Relaxed structures: HfPtS4

Biaxial strain was applied to HfPtS4 in the (100) plane. Positive strain is tensile. Indices refer to the conventional cell of the ordered crystal (P2/m). On the hexagonal axes of the simpler crystal in which Hf and Pt aren't told apart, (100) is of the type {0001}. The atoms and the rest of the lattice relaxed, so that the only stress is the imposed one.

HfPtS4 (P2/m), relaxed in optB88-vdW (CP2K):
{"group": "P2/m", "cell": {"a": 5.79, "b": 3.621, "c": 5.956, "beta": 91.74}, "sites": [["Hf", "1a", 0, 0, 0], ["Pt", "1f", 0, 0.5, 0.5], ["S", "2m", 0.2412, 0, 0.6504], ["S", "2n", 0.2561, 0.5, 0.1773]]}

HfPtS4 (P2/m), -1.2% biaxial strain in the (100) plane, relaxed in PBE+D3(BJ) (VASP):
{"group": "P2/m", "cell": {"a": 5.691, "b": 3.546, "c": 5.792, "beta": 92.34}, "sites": [["Hf", "1a", 0, 0, 0], ["Pt", "1f", 0, 0.5, 0.5], ["S", "2m", 0.2488, 0, 0.6501], ["S", "2n", 0.2652, 0.5, 0.1802]]}

HfPtS4 (P2/m), -1.2% biaxial strain in the (100) plane, relaxed in optB88-vdW (CP2K):
{"group": "P2/m", "cell": {"a": 5.855, "b": 3.578, "c": 5.884, "beta": 91.77}, "sites": [["Hf", "1a", 0, 0, 0], ["Pt", "1f", 0, 0.5, 0.5], ["S", "2m", 0.2426, 0, 0.6506], ["S", "2n", 0.2568, 0.5, 0.1769]]}

HfPtS4 (P2/m), -2.4% biaxial strain in the (100) plane, relaxed in PBE+D3(BJ) (VASP):
{"group": "P2/m", "cell": {"a": 5.72, "b": 3.503, "c": 5.748, "beta": 92.55}, "sites": [["Hf", "1a", 0, 0, 0], ["Pt", "1e", 0.5, 0.5, 0], ["S", "2m", 0.3489, 0, 0.7494], ["S", "2n", 0.1806, 0.5, 0.2663]]}

HfPtS4 (P2/m), -2.4% biaxial strain in the (100) plane, relaxed in optB88-vdW (CP2K):
{"group": "P2/m", "cell": {"a": 5.811, "b": 3.534, "c": 5.917, "beta": 91.81}, "sites": [["Hf", "1a", 0, 0, 0], ["Pt", "1e", 0.5, 0.5, 0], ["S", "2m", 0.3491, 0, 0.7559], ["S", "2n", 0.1765, 0.5, 0.2576]]}

HfPtS4 (P2/m), -3.6% biaxial strain in the (100) plane, relaxed in PBE+D3(BJ) (VASP):
{"group": "P2/m", "cell": {"a": 5.65, "b": 3.46, "c": 5.802, "beta": 92.73}, "sites": [["Hf", "1a", 0, 0, 0], ["Pt", "1e", 0.5, 0.5, 0], ["S", "2m", 0.3478, 0, 0.7475], ["S", "2n", 0.1811, 0.5, 0.2674]]}

HfPtS4 (P2/m), -3.6% biaxial strain in the (100) plane, relaxed in optB88-vdW (CP2K):
{"group": "P2/m", "cell": {"a": 5.739, "b": 3.491, "c": 5.978, "beta": 91.87}, "sites": [["Hf", "1a", 0, 0, 0], ["Pt", "1e", 0.5, 0.5, 0], ["S", "2m", 0.3487, 0, 0.7545], ["S", "2n", 0.1763, 0.5, 0.2584]]}

HfPtS4 (P2/m), -3.6% biaxial strain in the (100) plane, other dimensions held, relaxed in PBE+D3(BJ) (VASP):
{"group": "P2/m", "cell": {"a": 5.633, "b": 3.46, "c": 5.651, "beta": 92.2}, "sites": [["Hf", "1a", 0, 0, 0], ["Pt", "1f", 0, 0.5, 0.5], ["S", "2m", 0.2582, 0, 0.6505], ["S", "2n", 0.2748, 0.5, 0.1783]]}

HfPtS4 (P2/m), -3.6% biaxial strain in the (100) plane, other dimensions held, relaxed in optB88-vdW (CP2K):
{"group": "P2/m", "cell": {"a": 5.741, "b": 3.491, "c": 5.792, "beta": 91.68}, "sites": [["Hf", "1a", 0, 0, 0], ["Pt", "1e", 0.5, 0.5, 0], ["S", "2m", 0.3491, 0, 0.7481], ["S", "2n", 0.1752, 0.5, 0.266]]}
